Relaxed structures from a DFT study of vanadium (V, which isn't a vacancy) on La's site in La2O3 (P-3m1)

They can include metastable forms and reference structures, such as a clean host or a free molecule. Learned potentials proposed many of the starting structures, and made any amorphous part.

A periodic cell (23 La, 36 O and 1 V atoms, charge -3, net moment 5 μB), relaxed in HSE06:
60
Lattice="7.8705 0 -6.1266 -3.9353 6.8161 -6.1266 3.9353 6.8161 6.1266" pbc="T T T"
O 1.904 5.695 -8.374
O 5.99 5.717 -8.325
La 3.953 4.562 -7.67
La 1.971 7.909 -7.66
La 5.905 7.962 -7.687
O 3.903 9.091 -7.184
O 5.599 3.516 -6.313
O -0.025 6.782 -6.155
O 3.881 6.464 -6.061
O 7.888 6.682 -6.085
O 6.194 10.381 -6.054
La 5.851 5.582 -4.653
La 3.941 9.124 -4.74
La 7.878 9.076 -4.657
La 4.009 2.262 -4.599
La -1.981 5.731 -4.606
La 1.964 5.673 -4.64
La -0.056 9.194 -4.62
La 6.055 12.58 -4.634
O 5.867 7.934 -4.095
O -1.987 7.985 -4.072
O 1.976 7.994 -4.081
O 3.975 11.382 -4.087
O 6.051 1.335 -3.969
O 7.722 4.292 -3.963
O -0.012 4.506 -3.965
V 8.047 2.163 -3.923
O 3.892 4.491 -3.897
O 7.947 11.319 -3.943
O 7.841 9.034 -2.266
O 3.942 9.103 -2.257
O 3.953 2.211 -2.157
O 1.931 5.741 -2.235
O 5.943 5.721 -2.221
O 9.718 5.724 -2.187
O 0.046 9.021 -2.195
O 2.017 12.503 -2.218
O -0.002 2.263 -2.138
La 2.014 7.964 -1.57
La 5.887 7.97 -1.586
La 3.934 11.348 -1.578
La 1.956 1.12 -1.473
La 0.022 4.536 -1.498
La 7.857 4.542 -1.517
La 3.925 4.556 -1.496
La 9.818 7.987 -1.506
La -0.05 11.367 -1.527
O 2.173 3.611 -0.16
O 0.009 13.343 -0.175
O 4.011 6.905 -0.111
O 2.016 10.147 -0.062
O 5.841 10.229 -0.077
O 7.923 6.923 0.01
O 5.641 3.645 0.073
La 5.9 5.706 1.498
La 3.928 9.069 1.505
La 1.828 5.535 1.56
O 1.992 7.906 2.143
O 3.912 4.651 2.201
O 5.903 7.989 2.186

A periodic cell (23 La, 36 O and 1 V atoms, charge -4, net moment 4 μB), relaxed in HSE06:
60
Lattice="7.8705 0 -6.1266 -3.9353 6.8161 -6.1266 3.9353 6.8161 6.1266" pbc="T T T"
O 1.852 5.651 -8.279
O 6.078 5.789 -8.304
La 4.007 4.655 -7.685
La 2.038 7.945 -7.738
La 5.822 7.989 -7.703
O 3.928 9.174 -7.097
O 5.688 3.61 -6.32
O 3.965 6.502 -6.065
O -0.16 6.859 -6.051
O 6.288 10.319 -6.035
La 5.912 5.501 -4.661
La 1.936 5.677 -4.683
La 4 9.07 -4.722
La -0.031 9.185 -4.676
La 3.941 2.279 -4.618
La 7.913 9.051 -4.626
La 6.102 12.494 -4.572
La -2.051 5.938 -4.542
O 5.889 1.147 -4.249
O 5.922 7.909 -4.075
O 1.991 7.996 -4.125
O 3.976 11.338 -4.072
V 7.692 2.073 -3.954
O -0.046 4.527 -3.986
O 3.851 4.507 -3.971
O -2.091 8.297 -4.028
O 7.977 4.297 -3.927
O 8.034 11.27 -3.936
O 1.936 5.739 -2.302
O 5.928 5.732 -2.289
O 3.929 2.17 -2.216
O 0.013 9.015 -2.242
O 3.947 9.068 -2.248
O 7.871 9.051 -2.19
O 2.036 12.492 -2.212
O -0.006 2.265 -2.111
O 9.769 5.701 -2.112
La 3.939 4.527 -1.564
La 1.986 7.952 -1.594
La 5.914 7.952 -1.568
La 3.91 11.301 -1.559
La 1.968 1.119 -1.483
La 0.058 4.542 -1.502
La 7.793 4.591 -1.526
La 0.012 11.342 -1.482
La 9.833 7.977 -1.432
O 2.212 3.634 -0.216
O 7.718 6.849 -0.089
O 3.97 6.864 -0.074
O 2.002 10.034 -0.129
O 0.08 13.336 -0.141
O 5.792 10.198 -0.014
O 5.591 3.712 0.054
O 0.131 6.656 0.08
La 5.893 5.687 1.495
La 3.912 9.097 1.514
La 1.916 5.609 1.554
O 2.012 7.916 2.234
O 5.863 7.978 2.192
O 3.908 4.6 2.252

A periodic cell (23 La, 36 O and 1 V atoms, charge -3, net moment 1 μB), relaxed in HSE06:
60
Lattice="7.8705 0 -6.1266 -3.9353 6.8161 -6.1266 3.9353 6.8161 6.1266" pbc="T T T"
O 1.87 5.74 -8.334
O 6.037 5.768 -8.339
La 2.089 8.036 -7.762
La 5.852 7.95 -7.669
La 3.968 4.615 -7.643
O 4.009 9.169 -7.014
O 5.696 3.641 -6.278
O 3.994 6.5 -6.031
O -0.223 6.84 -6.012
O 6.31 10.387 -6.01
La 1.944 5.666 -4.655
La 3.959 9.065 -4.669
La -0.065 9.162 -4.673
La 3.975 2.261 -4.625
La 5.884 5.559 -4.649
La -2.002 5.808 -4.586
La 7.903 9.095 -4.608
La 6.035 12.479 -4.627
O 6.095 1.235 -4.33
V 7.775 2.239 -4.154
O 1.964 7.978 -4.083
O 3.972 11.336 -4.061
O 7.972 4.199 -4.005
O -0.034 4.507 -3.974
O 3.855 4.491 -3.963
O 5.911 7.946 -4.034
O -2.243 8.238 -4.005
O 7.963 11.331 -3.885
O 1.921 5.725 -2.262
O 5.949 5.756 -2.253
O 3.949 2.121 -2.25
O 9.746 5.695 -2.173
O -0.022 8.995 -2.247
O 7.885 9.044 -2.17
O 3.927 9.082 -2.172
O 2.036 12.501 -2.244
O -0.018 2.251 -2.127
La 3.954 4.498 -1.568
La 1.965 7.941 -1.582
La 5.915 7.969 -1.55
La 3.932 11.348 -1.575
La 1.957 1.124 -1.498
La 0.025 4.514 -1.48
La 7.8 4.55 -1.543
La 0.01 11.347 -1.503
La 9.845 7.949 -1.441
O 2.244 3.556 -0.208
O 1.95 10.137 -0.067
O 5.85 10.261 -0.058
O 0.085 13.306 -0.13
O 3.934 6.828 -0.029
O 7.803 6.849 -0.026
O 5.587 3.621 0.062
O 0.069 6.665 0.068
La 1.935 5.637 1.521
La 5.881 5.679 1.482
La 3.912 9.081 1.508
O 5.872 7.982 2.149
O 3.892 4.582 2.221
O 2.002 7.926 2.204

A periodic cell (23 La, 36 O and 1 V atoms, charge +2), relaxed in DD-RSH-CAM:
60
Lattice="7.8705 0 -6.1266 -3.9353 6.8161 -6.1266 3.9353 6.8161 6.1266" pbc="T T T"
O 5.906 5.842 -8.472
O 1.903 5.833 -8.321
O 3.938 9.087 -8.215
La 3.929 4.581 -7.649
La 5.951 7.866 -7.411
La 1.871 7.955 -7.413
O 5.653 3.785 -6.269
O 7.669 13.226 -6.269
O 2.062 3.448 -6.113
O 7.737 6.672 -6.091
O 4.003 6.833 -6.116
O -0.056 7.005 -6.091
O 1.951 10.155 -6.118
O 5.854 10.271 -6.116
La 3.952 2.372 -4.707
La -2.06 5.642 -4.706
La 5.884 5.617 -4.608
La -0.042 9.137 -4.608
La 5.968 12.51 -4.608
La 1.936 5.658 -4.536
La 3.936 9.087 -4.537
La 7.906 9.069 -4.535
O 6.432 1.472 -4.143
O 7.898 3.919 -4.144
O -2.522 8.241 -4.148
O -0.07 4.542 -4.022
O 5.901 7.943 -3.954
O 1.964 7.957 -3.954
O 3.944 11.36 -3.955
O 3.909 4.569 -3.918
O 7.864 11.323 -3.92
V 7.872 2.272 -3.8
O 4.074 2.19 -2.345
O 9.7 5.601 -2.345
O 0.002 2.272 -2.18
O 1.899 5.681 -2.158
O 6.068 5.66 -2.194
O -0.098 8.955 -2.195
O 7.905 9.028 -2.158
O 2.004 12.556 -2.158
O 3.936 9.088 -2.116
La 2.03 1.239 -1.552
La -0.12 4.545 -1.554
La 9.899 7.847 -1.553
La 1.95 7.931 -1.554
La 5.931 7.947 -1.553
La 3.928 11.386 -1.554
La 3.971 4.532 -1.521
La -0.026 11.335 -1.521
La 7.923 4.627 -1.287
O 2.42 3.439 -0.141
O 3.928 6.715 0.012
O 8.063 6.771 0.034
O 1.886 10.281 0.012
La 2.049 5.617 1.421
La 3.937 9.086 1.49
La 5.903 5.72 1.591
O 2.006 7.891 2.106
O 5.94 8.013 2.107
O 3.974 4.556 2.208

A periodic cell (23 La, 36 O and 1 V atoms, charge +1, net moment 1 μB), relaxed in DD-RSH-CAM:
60
Lattice="7.8705 0 -6.1266 -3.9353 6.8161 -6.1266 3.9353 6.8161 6.1266" pbc="T T T"
O 5.91 5.78 -8.424
O 1.901 5.802 -8.313
O 3.917 9.091 -8.169
La 3.93 4.56 -7.644
La 5.901 7.893 -7.528
La 1.9 7.97 -7.479
O 5.659 3.697 -6.257
O 7.735 13.274 -6.262
O 2.042 3.433 -6.128
O 7.786 6.638 -6.068
O 3.98 6.816 -6.117
O -0.088 6.983 -6.088
O 1.948 10.191 -6.13
O 5.867 10.283 -6.116
La 3.964 2.343 -4.685
La -2.057 5.703 -4.665
La 5.904 5.616 -4.624
La 1.948 5.664 -4.559
La -0.091 9.114 -4.597
La 3.931 9.09 -4.562
La 7.899 9.074 -4.571
La 5.957 12.519 -4.612
O 6.365 1.393 -4.05
O 7.931 4.028 -4.039
O -0.056 4.552 -4.016
O 5.9 7.946 -3.971
O 1.953 7.962 -3.968
O -2.39 8.18 -3.997
O 3.94 11.36 -3.962
V 7.84 2.281 -3.855
O 3.919 4.563 -3.927
O 7.864 11.331 -3.928
O 4.04 2.2 -2.323
O 9.741 5.638 -2.308
O 0 2.276 -2.176
O 1.916 5.688 -2.182
O 6.052 5.677 -2.204
O -0.069 8.971 -2.167
O 7.892 9.034 -2.188
O 2.004 12.543 -2.186
O 3.938 9.088 -2.144
La 2.018 1.214 -1.553
La 1.959 7.935 -1.554
La 5.923 7.946 -1.561
La 3.921 11.381 -1.552
La -0.08 4.548 -1.546
La 3.965 4.531 -1.517
La 9.881 7.878 -1.546
La -0.006 11.351 -1.513
La 7.922 4.585 -1.38
O 2.354 3.456 -0.152
O 3.944 6.737 -0.018
O 1.917 10.26 -0.023
O 8.062 6.818 0.051
La 2.013 5.615 1.452
La 3.934 9.096 1.497
La 5.895 5.708 1.559
O 1.998 7.906 2.106
O 5.926 8.002 2.109
O 3.96 4.545 2.202

A periodic cell (23 La, 36 O and 1 V atoms, net moment 2 μB), relaxed in DD-RSH-CAM:
60
Lattice="7.8705 0 -6.1266 -3.9353 6.8161 -6.1266 3.9353 6.8161 6.1266" pbc="T T T"
O 5.927 5.762 -8.381
O 1.91 5.77 -8.314
O 3.938 9.089 -8.098
La 3.94 4.553 -7.643
La 5.904 7.917 -7.562
La 1.94 7.973 -7.563
O 5.668 3.62 -6.281
O 1.986 3.43 -6.168
O 7.834 6.667 -6.075
O 3.966 6.758 -6.115
O -0.107 6.923 -6.072
O 5.938 10.278 -6.118
La 4.008 2.287 -4.637
La 5.921 5.599 -4.614
La -2.02 5.731 -4.634
La 1.961 5.668 -4.585
La -0.075 9.114 -4.615
La 3.937 9.089 -4.6
La 7.885 9.085 -4.585
La 5.964 12.552 -4.614
O 6.23 1.334 -3.983
O 7.881 4.163 -3.982
O -0.034 4.544 -3.994
O 5.896 7.936 -3.991
O 1.959 7.965 -3.993
O -2.299 8.134 -3.984
O 3.954 11.362 -3.991
V 7.873 2.271 -3.915
O 3.928 4.539 -3.931
O 7.875 11.353 -3.933
O 3.997 2.21 -2.255
O 9.757 5.656 -2.256
O 0.001 2.271 -2.17
O 1.935 5.702 -2.205
O 6.009 5.687 -2.187
O -0.046 8.994 -2.19
O 7.871 9.049 -2.204
O 3.937 9.09 -2.197
O 2.001 12.517 -2.204
La 1.971 7.946 -1.557
La 5.91 7.958 -1.555
La 3.927 11.365 -1.553
La 1.982 1.171 -1.52
La -0.035 4.538 -1.523
La 3.942 4.535 -1.514
La 9.862 7.921 -1.522
La -0.009 11.356 -1.515
La 7.902 4.561 -1.437
O 2.268 3.506 -0.154
O -0.065 13.32 -0.156
O 5.841 3.411 0.008
O 3.948 6.791 -0.041
O 1.942 10.226 -0.041
O 8.019 6.857 0.053
La 1.948 5.607 1.491
La 5.901 5.693 1.542
La 3.937 9.087 1.501
O 1.987 7.918 2.132
O 5.923 7.981 2.134
O 3.939 4.551 2.194

A periodic cell (23 La, 36 O and 1 V atoms, charge -1, net moment 3 μB), relaxed in DD-RSH-CAM:
60
Lattice="7.8705 0 -6.1266 -3.9353 6.8161 -6.1266 3.9353 6.8161 6.1266" pbc="T T T"
O 1.925 5.729 -8.328
O 5.95 5.748 -8.339
La 3.956 4.541 -7.626
La 5.924 7.945 -7.634
La 1.95 7.955 -7.635
O 3.94 9.096 -7.377
O 5.743 3.506 -6.225
O 7.861 6.675 -6.086
O -0.117 6.91 -6.085
O 3.952 6.506 -6.048
O 6.179 10.402 -6.048
La 3.94 9.096 -4.724
La 4.029 2.247 -4.595
La 5.894 5.598 -4.62
La 1.997 5.662 -4.617
La -1.977 5.782 -4.598
La 7.886 9.133 -4.618
La -0.068 9.152 -4.62
La 5.991 12.538 -4.62
V 7.876 2.281 -4.536
O 1.981 7.983 -4.056
O 5.884 7.956 -4.055
O 3.955 11.35 -4.058
O -0.021 4.548 -3.985
O 6.177 1.297 -3.916
O 7.874 4.243 -3.914
O 3.927 4.489 -3.908
O -2.23 8.116 -3.915
O 7.936 11.391 -3.909
O 3.968 2.214 -2.21
O 0.004 2.28 -2.193
O 1.94 5.722 -2.222
O 5.967 5.709 -2.2
O 9.77 5.699 -2.212
O -0.006 9.036 -2.201
O 3.94 9.098 -2.236
O 7.863 9.052 -2.223
O 2.016 12.517 -2.223
La 1.996 7.966 -1.583
La 5.891 7.978 -1.582
La 3.933 11.347 -1.584
La 1.963 1.151 -1.527
La 0.002 4.541 -1.528
La 3.923 4.544 -1.499
La 7.882 4.574 -1.507
La 9.853 7.966 -1.527
La 0.005 11.389 -1.499
O 2.131 3.516 -0.099
O 3.96 6.846 -0.07
O 1.98 10.207 -0.07
O 5.88 10.24 -0.07
O 0.01 13.454 -0.098
O 8.012 6.889 0.042
O 5.627 3.565 0.078
La 1.899 5.628 1.528
La 5.87 5.681 1.509
La 3.939 9.096 1.493
O 1.987 7.939 2.142
O 5.918 7.985 2.142
O 3.89 4.594 2.218

A periodic cell (23 La, 36 O and 1 V atoms, charge -2, net moment 4 μB), relaxed in DD-RSH-CAM:
60
Lattice="7.8705 0 -6.1266 -3.9353 6.8161 -6.1266 3.9353 6.8161 6.1266" pbc="T T T"
O 3.924 9.073 -8.394
O 1.952 5.663 -8.338
O 5.894 5.691 -8.319
La 1.98 7.943 -7.765
La 3.927 4.517 -7.675
La 5.901 7.981 -7.736
O 5.606 3.54 -6.281
O 3.9 6.833 -6.16
O 5.894 10.138 -6.191
O 2.018 10.196 -6.164
O -0.008 6.671 -6.124
La 3.912 9.059 -4.668
La 3.91 2.265 -4.583
La -1.993 5.644 -4.627
La 5.828 5.636 -4.634
La 1.885 5.658 -4.606
La 7.85 9.03 -4.63
La -0.012 9.111 -4.614
La 5.936 12.508 -4.638
V 8.67 2.737 -4.196
O -1.926 7.869 -4.066
O 5.704 1.039 -3.98
O 7.785 4.614 -4.034
O 1.956 7.911 -3.979
O 5.87 7.908 -3.984
O 3.961 11.342 -4.017
O 7.86 11.303 -3.971
O -0.032 4.495 -3.893
O 3.861 4.534 -3.918
O 5.847 5.643 -2.185
O 9.781 5.731 -2.175
O 0.049 9.043 -2.219
O 7.822 9.035 -2.212
O 3.919 9.072 -2.238
O 1.996 12.478 -2.208
O -0.034 2.249 -2.1
O 3.874 2.261 -2.092
O 1.911 5.643 -2.136
La 7.851 4.505 -1.599
La 5.869 7.92 -1.551
La 3.94 11.339 -1.557
La -0.047 11.355 -1.58
La 3.888 4.529 -1.503
La 1.967 7.933 -1.53
La 9.795 7.967 -1.458
La 1.891 1.079 -1.433
La -0.063 4.511 -1.435
O 0.015 13.303 -0.168
O 7.774 6.836 -0.048
O 0.001 6.856 -0.016
O 3.929 6.854 -0.039
O 1.997 10.143 -0.008
O 5.809 10.216 -0.012
O 1.968 3.437 0.073
La 1.953 5.659 1.544
La 5.954 5.705 1.507
La 3.908 9.073 1.544
O 4.003 4.596 2.109
O 1.96 7.955 2.208
O 5.866 7.955 2.219

A periodic cell (23 La, 36 O and 1 V atoms, charge -3, net moment 5 μB), relaxed in DD-RSH-CAM:
60
Lattice="7.8705 0 -6.1266 -3.9353 6.8161 -6.1266 3.9353 6.8161 6.1266" pbc="T T T"
O 1.903 5.677 -8.394
O 6.006 5.737 -8.336
La 3.963 4.571 -7.682
La 1.967 7.875 -7.66
La 5.883 7.976 -7.7
O 3.869 9.103 -7.159
O 5.593 3.526 -6.314
O 0.022 6.721 -6.197
O 3.871 6.438 -6.072
O 7.907 6.633 -6.054
O 6.196 10.384 -6.047
La 3.943 9.13 -4.734
La 7.884 9.073 -4.656
La 4.013 2.263 -4.585
La 5.852 5.58 -4.647
La -1.976 5.715 -4.61
La 1.969 5.668 -4.64
La -0.045 9.217 -4.617
La 6.055 12.576 -4.637
O -1.988 7.986 -4.178
O 5.864 7.936 -4.111
O 1.978 8.003 -4.095
O 3.965 11.381 -4.093
O 6.052 1.348 -3.953
V 8.056 2.148 -3.96
O -0.01 4.502 -3.959
O 7.956 11.315 -3.95
O 7.701 4.271 -3.935
O 3.897 4.488 -3.891
O 7.839 9.04 -2.278
O 3.942 9.1 -2.262
O 5.947 5.732 -2.224
O 9.703 5.733 -2.176
O 1.941 5.751 -2.241
O 0.04 9.001 -2.196
O 2.009 12.499 -2.206
O 3.953 2.207 -2.136
O 0.009 2.262 -2.122
La 2.022 7.974 -1.582
La 5.882 7.978 -1.595
La 3.936 11.346 -1.584
La 1.962 1.108 -1.481
La 0.034 4.549 -1.519
La 3.932 4.561 -1.496
La 7.848 4.552 -1.511
La 9.809 7.996 -1.518
La -0.07 11.363 -1.523
O -0.015 13.325 -0.156
O 2.179 3.652 -0.133
O 4.036 6.927 -0.112
O 2.019 10.125 -0.052
O 5.835 10.227 -0.069
O 7.933 6.945 0.015
O 5.607 3.697 0.094
La 5.891 5.71 1.51
La 3.933 9.065 1.51
La 1.811 5.53 1.579
O 3.907 4.658 2.222
O 1.996 7.908 2.155
O 5.912 7.996 2.206

A periodic cell (23 La, 36 O and 1 V atoms, charge -3, net moment 1 μB), relaxed in DD-RSH-CAM:
60
Lattice="7.8705 0 -6.1266 -3.9353 6.8161 -6.1266 3.9353 6.8161 6.1266" pbc="T T T"
O 1.864 5.724 -8.325
O 6.037 5.755 -8.326
La 2.079 8.027 -7.762
La 5.867 7.947 -7.666
La 3.971 4.627 -7.636
O 4.011 9.171 -7.078
O 5.724 3.623 -6.247
O 3.995 6.497 -6.021
O -0.239 6.848 -6.006
O 6.324 10.387 -6.009
La 3.956 9.061 -4.701
La -0.068 9.162 -4.66
La 3.974 2.264 -4.618
La 5.887 5.555 -4.642
La 1.946 5.662 -4.645
La -2.011 5.827 -4.568
La 7.902 9.103 -4.599
La 6.038 12.471 -4.615
O 6.057 1.207 -4.291
V 7.77 2.246 -4.313
O 1.969 7.978 -4.091
O 3.971 11.328 -4.071
O 7.984 4.231 -3.976
O -0.038 4.513 -3.974
O 3.848 4.488 -3.958
O 5.909 7.955 -4.046
O -2.218 8.241 -3.965
O 7.963 11.325 -3.872
O 1.941 5.721 -2.26
O 5.929 5.769 -2.257
O 3.944 2.123 -2.248
O 9.763 5.692 -2.157
O -0.004 9.004 -2.237
O 3.922 9.079 -2.204
O 7.879 9.06 -2.163
O 2.032 12.487 -2.242
O -0.017 2.251 -2.128
La 3.962 4.486 -1.566
La 1.976 7.942 -1.588
La 5.905 7.975 -1.56
La 3.932 11.329 -1.581
La 1.963 1.11 -1.512
La 0.036 4.526 -1.498
La 7.786 4.566 -1.547
La 9.83 7.948 -1.467
La 0.016 11.345 -1.498
O 2.233 3.545 -0.193
O 1.958 10.121 -0.067
O 5.834 10.259 -0.054
O 0.098 13.328 -0.102
O 3.936 6.843 -0.022
O 7.777 6.854 -0.045
O 5.589 3.631 0.067
O 0.075 6.661 0.062
La 1.936 5.632 1.533
La 5.88 5.679 1.487
La 3.91 9.081 1.516
O 5.874 7.982 2.15
O 3.897 4.585 2.235
O 1.996 7.921 2.208

A periodic cell (23 La, 36 O and 1 V atoms, charge -3, net moment 3 μB), relaxed in DD-RSH-CAM:
60
Lattice="7.8705 0 -6.1266 -3.9353 6.8161 -6.1266 3.9353 6.8161 6.1266" pbc="T T T"
O 1.924 5.69 -8.384
O 5.925 5.702 -8.309
O 3.88 9.001 -7.861
La 3.927 4.549 -7.664
La 5.983 8.013 -7.688
La 1.913 7.88 -7.614
O 5.559 3.515 -6.283
O -0.054 6.687 -6.185
O 3.801 6.587 -6.068
O 7.862 6.703 -6.084
O 6.048 10.269 -6.128
La 3.89 9.11 -4.722
La 6.01 12.587 -4.651
La 4.083 2.242 -4.556
La -1.966 5.639 -4.629
La 1.962 5.67 -4.594
La 5.826 5.65 -4.635
La 7.886 9.063 -4.642
La -0.166 9.204 -4.548
O 1.949 7.965 -4.053
O 5.856 7.959 -4.081
O 3.979 11.367 -4.096
O 7.64 4.429 -3.963
O -2.068 7.836 -4.029
O 7.903 11.33 -3.961
O 6.119 1.243 -3.899
O 0.005 4.513 -3.903
O 3.9 4.501 -3.874
V 8.201 2.436 -3.822
O 3.945 9.104 -2.326
O 7.833 9.063 -2.27
O 1.963 5.712 -2.174
O 5.929 5.737 -2.173
O 9.706 5.823 -2.163
O 2.001 12.486 -2.242
O 3.94 2.217 -2.122
O 0.014 2.275 -2.108
O 0.136 8.995 -2.145
La 5.877 7.985 -1.585
La 3.929 11.347 -1.587
La -0.14 11.354 -1.607
La 1.933 1.078 -1.489
La 3.957 4.53 -1.471
La 7.908 4.513 -1.544
La 0.003 4.56 -1.482
La 2.064 7.953 -1.547
La 9.818 8.02 -1.507
O -0.024 13.3 -0.175
O 2.143 3.571 -0.074
O 4.07 6.977 -0.122
O 5.817 10.241 -0.096
O 5.796 3.535 0.027
O 2.105 10.138 -0.006
O 7.997 6.979 0.092
La 5.94 5.716 1.485
La 3.948 9.07 1.525
La 1.83 5.51 1.597
O 3.982 4.689 2.115
O 1.993 7.948 2.153
O 5.94 7.989 2.204

A periodic cell (24 La and 36 O atoms), relaxed in HSE06:
60
Lattice="7.8705 0 -6.1266 -3.9353 6.8161 -6.1266 3.9353 6.8161 6.1266" pbc="T T T"
O 1.972 5.686 -8.3
O 5.907 5.692 -8.282
O 3.941 9.094 -8.287
La 3.939 4.552 -7.639
La 1.971 7.955 -7.635
La 5.915 7.965 -7.636
O 1.964 3.421 -6.117
O 5.899 3.41 -6.122
O 0.008 6.794 -6.116
O 3.926 6.806 -6.114
O 1.978 10.223 -6.122
O 5.917 10.228 -6.133
La 3.936 2.276 -4.599
La 7.877 2.278 -4.603
La -1.959 5.684 -4.598
La 1.971 5.688 -4.603
La 5.901 5.686 -4.6
La 0.006 9.099 -4.598
La 3.935 9.097 -4.604
La 7.871 9.092 -4.604
La 5.911 12.506 -4.602
O 5.903 7.956 -3.955
O 3.939 11.373 -3.962
O 7.874 11.368 -3.955
O 5.908 1.144 -3.948
O 3.94 4.55 -3.939
O 7.872 4.55 -3.947
O 0.006 4.551 -3.934
O -1.959 7.961 -3.95
O 1.971 7.96 -3.948
O -0.002 2.28 -2.158
O 3.938 2.276 -2.151
O 1.975 5.691 -2.155
O 5.905 5.685 -2.159
O 9.835 5.689 -2.157
O 0.007 9.102 -2.164
O 3.937 9.103 -2.175
O 7.869 9.097 -2.17
O 1.97 12.506 -2.169
La 1.963 1.144 -1.508
La 3.937 4.55 -1.509
La 7.871 4.547 -1.508
La 0.005 4.55 -1.507
La 1.977 7.962 -1.509
La 5.899 7.961 -1.509
La 9.835 7.966 -1.508
La 0.001 11.374 -1.513
La 3.938 11.373 -1.511
O 0.009 0.013 0.007
O 1.96 3.412 0.01
O 0.014 6.833 0.009
O 3.948 6.849 0.001
O 7.854 6.852 0.016
O 1.991 10.235 0.015
La 1.963 5.691 1.529
La 5.906 5.695 1.524
La 3.935 9.1 1.523
O 3.934 4.556 2.168
O 1.97 7.959 2.182
O 5.902 7.962 2.188

A periodic cell (24 La and 36 O atoms), relaxed in DD-RSH-CAM:
60
Lattice="7.8705 0 -6.1266 -3.9353 6.8161 -6.1266 3.9353 6.8161 6.1266" pbc="T T T"
O 1.958 5.693 -8.28
O 5.904 5.698 -8.281
O 3.93 9.106 -8.28
La 3.933 4.563 -7.629
La 1.962 7.964 -7.628
La 5.894 7.967 -7.638
O 7.857 0.017 -6.114
O 1.967 3.425 -6.109
O 5.904 3.416 -6.117
O -0.02 6.821 -6.113
O 3.936 6.811 -6.126
O 7.873 6.82 -6.112
O 5.91 10.256 -6.113
La 3.935 2.283 -4.587
La 7.869 2.289 -4.581
La -1.967 5.697 -4.587
La 1.966 5.689 -4.59
La 5.901 5.699 -4.588
La -0.004 9.1 -4.591
La 3.925 9.103 -4.59
La 7.865 9.113 -4.584
La 5.899 12.512 -4.587
O 5.905 1.152 -3.928
O -0.002 4.557 -3.94
O 3.937 4.556 -3.939
O 7.861 4.56 -3.94
O -1.974 7.965 -3.936
O 1.965 7.963 -3.943
O 5.894 7.97 -3.944
O 3.926 11.37 -3.942
O 7.868 11.379 -3.932
O -0.002 2.285 -2.164
O 3.93 2.282 -2.156
O 1.966 5.695 -2.162
O 5.897 5.701 -2.151
O 9.829 5.698 -2.164
O -0.003 9.099 -2.155
O 3.93 9.104 -2.161
O 7.861 9.104 -2.157
O 1.959 12.508 -2.163
La 1.96 1.15 -1.508
La 0.001 4.555 -1.507
La 3.929 4.554 -1.506
La 7.869 4.563 -1.512
La 1.967 7.961 -1.506
La 5.898 7.973 -1.508
La 9.835 7.97 -1.506
La -0.012 11.376 -1.504
La 3.924 11.377 -1.504
O 1.96 3.413 0.01
O 5.882 3.423 0.019
O 3.916 6.828 0.015
O 7.884 6.831 0.011
O 1.955 10.248 0.019
La 1.958 5.701 1.534
La 5.891 5.69 1.539
La 3.932 9.102 1.533
O 3.927 4.554 2.187
O 1.96 7.973 2.186
O 5.9 7.963 2.179

A periodic cell (23 La, 36 O and 1 V atoms, charge -4, net moment 4 μB), relaxed in HSE06:
60
Lattice="7.8705 0 -6.1266 -3.9353 6.8161 -6.1266 3.9353 6.8161 6.1266" pbc="T T T"
O 1.823 5.716 -8.274
O 6.062 5.842 -8.289
La 4.006 4.679 -7.668
La 5.852 8.028 -7.679
La 2.056 7.963 -7.545
O 3.961 9.227 -7.091
O 5.766 3.754 -6.368
O 3.92 6.561 -6.062
O -0.203 6.877 -6.014
O 6.363 10.294 -5.995
O 5.922 1.137 -4.948
La 5.92 5.515 -4.658
La 1.918 5.665 -4.659
La 4.014 9.05 -4.69
La -0.062 9.188 -4.658
La 3.919 2.259 -4.643
La 7.941 9.057 -4.578
La 6.104 12.473 -4.584
La -2.042 5.945 -4.526
O 1.982 7.992 -4.158
O 5.948 7.907 -4.051
O 4.005 11.32 -4.088
V 7.619 1.964 -4.045
O -0.061 4.53 -3.955
O 3.845 4.471 -4.003
O 7.942 4.368 -3.899
O -2.154 8.34 -3.949
O 8.024 11.288 -3.884
O 3.999 2.1 -2.261
O 1.946 5.728 -2.306
O 5.86 5.702 -2.306
O 3.935 9.062 -2.25
O 2.066 12.461 -2.254
O 0.026 9.013 -2.244
O 0.012 2.263 -2.091
O 7.888 9.059 -2.098
O 9.785 5.723 -2.009
La 3.916 4.495 -1.58
La 1.982 7.937 -1.56
La 3.922 11.288 -1.571
La 1.977 1.079 -1.506
La 0.033 4.542 -1.481
La 7.769 4.637 -1.519
La 5.9 7.925 -1.547
La 0.04 11.338 -1.475
La 9.88 8.016 -1.327
O 2.218 3.62 -0.197
O 7.501 6.747 -0.106
O 3.942 6.866 -0.069
O 2.017 10.022 -0.105
O 0.281 13.297 -0.149
O 5.561 3.66 0.021
O 5.773 10.203 0.002
O 0.168 6.696 0.064
La 5.885 5.669 1.472
La 3.905 9.094 1.526
La 1.914 5.629 1.581
O 2.023 7.909 2.239
O 5.863 7.966 2.188
O 3.884 4.597 2.261
